Relaxed structures: AlP

In AlP, every Al atom was replaced by B, Ga or In. Each began in the structure of AlP, and the atoms and the lattice relaxed within its symmetry.

GaP (F-43m), held on the lattice of AlP, relaxed in LDA (Quantum ESPRESSO):
{"group": "F-43m", "cell": {"a": 5.433}, "sites": [["Ga", "4a", 0, 0, 0], ["P", "4d", 0.25, 0.25, 0.75]]}
